Relaxed structures: TaS2

A uniaxial stress strained TaS2 along [11-20]. Positive strain is tensile. The atoms and the rest of the lattice relaxed, so that the only stress is the imposed one.

TaS2 (P-3m1), +1.2% uniaxial strain along [11-20], relaxed in r2SCAN+D3(BJ) (our DFT code):
{"group": "C2/m", "cell": {"a": 5.808, "b": 3.403, "c": 5.913, "beta": 90.36}, "sites": [["S", "4i", 0.1666, 0.5, 0.2555], ["Ta", "2a", 0, 0, 0]]}

TaS2 (P-3m1), +1.2% uniaxial strain along [11-20], relaxed in rVV10 (our DFT code):
{"group": "C2/m", "cell": {"a": 5.884, "b": 3.447, "c": 5.935, "beta": 90.36}, "sites": [["S", "4i", 0.1667, 0.5, 0.2584], ["Ta", "2a", 0, 0, 0]]}

TaS2 (P-3m1), +1.2% uniaxial strain along [11-20], relaxed in HSE06+D3(BJ) (our DFT code):
{"group": "C2/m", "cell": {"a": 5.716, "b": 3.346, "c": 5.695, "beta": 90.33}, "sites": [["S", "4i", 0.1668, 0.5, 0.2675], ["Ta", "2a", 0, 0, 0]]}

TaS2 (P-3m1), +1.2% uniaxial strain along [11-20], relaxed in optB88-vdW (CP2K):
{"group": "C2/m", "cell": {"a": 5.843, "b": 3.423, "c": 5.944, "beta": 90.35}, "sites": [["S", "4i", 0.1666, 0.5, 0.2562], ["Ta", "2a", 0, 0, 0]]}

TaS2 (P-3m1), +2.4% uniaxial strain along [11-20], relaxed in r2SCAN+D3(BJ) (our DFT code):
{"group": "C2/m", "cell": {"a": 5.793, "b": 3.443, "c": 5.901, "beta": 90.72}, "sites": [["S", "4i", 0.1666, 0.5, 0.2548], ["Ta", "2a", 0, 0, 0]]}

TaS2 (P-3m1), +2.4% uniaxial strain along [11-20], relaxed in rVV10 (our DFT code):
{"group": "C2/m", "cell": {"a": 5.87, "b": 3.487, "c": 5.919, "beta": 90.7}, "sites": [["S", "4i", 0.1666, 0.5, 0.2578], ["Ta", "2a", 0, 0, 0]]}

TaS2 (P-3m1), +2.4% uniaxial strain along [11-20], relaxed in HSE06+D3(BJ) (our DFT code):
{"group": "C2/m", "cell": {"a": 5.702, "b": 3.386, "c": 5.683, "beta": 90.66}, "sites": [["S", "4i", 0.1668, 0.5, 0.2669], ["Ta", "2a", 0, 0, 0]]}

TaS2 (P-3m1), +2.4% uniaxial strain along [11-20], relaxed in optB88-vdW (CP2K):
{"group": "C2/m", "cell": {"a": 5.829, "b": 3.463, "c": 5.928, "beta": 90.7}, "sites": [["S", "4i", 0.1666, 0.5, 0.2556], ["Ta", "2a", 0, 0, 0]]}

TaS2 (P-3m1), +3.6% uniaxial strain along [11-20], relaxed in r2SCAN+D3(BJ) (our DFT code):
{"group": "C2/m", "cell": {"a": 5.779, "b": 3.484, "c": 5.888, "beta": 91.07}, "sites": [["S", "4i", 0.1667, 0.5, 0.2541], ["Ta", "2a", 0, 0, 0]]}

TaS2 (P-3m1), +3.6% uniaxial strain along [11-20], relaxed in rVV10 (our DFT code):
{"group": "C2/m", "cell": {"a": 5.856, "b": 3.528, "c": 5.903, "beta": 91.04}, "sites": [["S", "4i", 0.1666, 0.5, 0.2572], ["Ta", "2a", 0, 0, 0]]}

TaS2 (P-3m1), +3.6% uniaxial strain along [11-20], relaxed in LDA (VASP):
{"group": "C2/m", "cell": {"a": 5.673, "b": 3.414, "c": 5.696, "beta": 90.94}, "sites": [["S", "4i", 0.1662, 0.5, 0.2665], ["Ta", "2a", 0, 0, 0]]}

TaS2 (P-3m1), +3.6% uniaxial strain along [11-20], relaxed in vdW-DF3-opt1 (Quantum ESPRESSO):
{"group": "C2/m", "cell": {"a": 5.744, "b": 3.459, "c": 5.813, "beta": 91.02}, "sites": [["S", "4i", 0.1666, 0.5, 0.2614], ["Ta", "2a", 0, 0, 0]]}

TaS2 (P-3m1), +3.6% uniaxial strain along [11-20], relaxed in HSE06+D3(BJ) (our DFT code):
{"group": "C2/m", "cell": {"a": 5.686, "b": 3.426, "c": 5.673, "beta": 91.03}, "sites": [["S", "4i", 0.1667, 0.5, 0.2662], ["Ta", "2a", 0, 0, 0]]}

TaS2 (P-3m1), +3.6% uniaxial strain along [11-20], relaxed in optB88-vdW (CP2K):
{"group": "C2/m", "cell": {"a": 5.815, "b": 3.504, "c": 5.911, "beta": 91.03}, "sites": [["S", "4i", 0.1666, 0.5, 0.2551], ["Ta", "2a", 0, 0, 0]]}

TaS2 (P-3m1), +3.6% uniaxial strain along [11-20], other dimensions held, relaxed in r2SCAN+D3(BJ) (our DFT code):
{"group": "C2/m", "cell": {"a": 5.824, "b": 3.484, "c": 5.925, "beta": 90.0}, "sites": [["S", "4i", 0.1629, 0.5, 0.7483], ["Ta", "2a", 0, 0, 0]]}

TaS2 (P-3m1), +3.6% uniaxial strain along [11-20], other dimensions held, relaxed in rVV10 (our DFT code):
{"group": "C2/m", "cell": {"a": 5.899, "b": 3.528, "c": 5.951, "beta": 90.0}, "sites": [["S", "4i", 0.1629, 0.5, 0.7455], ["Ta", "2a", 0, 0, 0]]}

TaS2 (P-3m1), +3.6% uniaxial strain along [11-20], other dimensions held, relaxed in HSE06+D3(BJ) (our DFT code):
{"group": "C2/m", "cell": {"a": 5.727, "b": 3.426, "c": 5.706, "beta": 90.0}, "sites": [["S", "4i", 0.1631, 0.5, 0.736], ["Ta", "2a", 0, 0, 0]]}

TaS2 (P-3m1), +3.6% uniaxial strain along [11-20], other dimensions held, relaxed in optB88-vdW (CP2K):
{"group": "C2/m", "cell": {"a": 5.858, "b": 3.504, "c": 5.959, "beta": 90.0}, "sites": [["S", "4i", 0.163, 0.5, 0.7476], ["Ta", "2a", 0, 0, 0]]}
